Relaxed structures: PbF2

In PbF2, every Pb atom was replaced by Ge, Cd or Sn. Each began in the structure of PbF2, and the atoms and the lattice relaxed within its symmetry.

GeF2 (Fm-3m), unstable to distortion according to a learned potential, relaxed in LDA (Quantum ESPRESSO):
{"group": "Fm-3m", "cell": {"a": 5.38}, "sites": [["F", "8c", 0.25, 0.25, 0.25], ["Ge", "4a", 0, 0, 0]]}
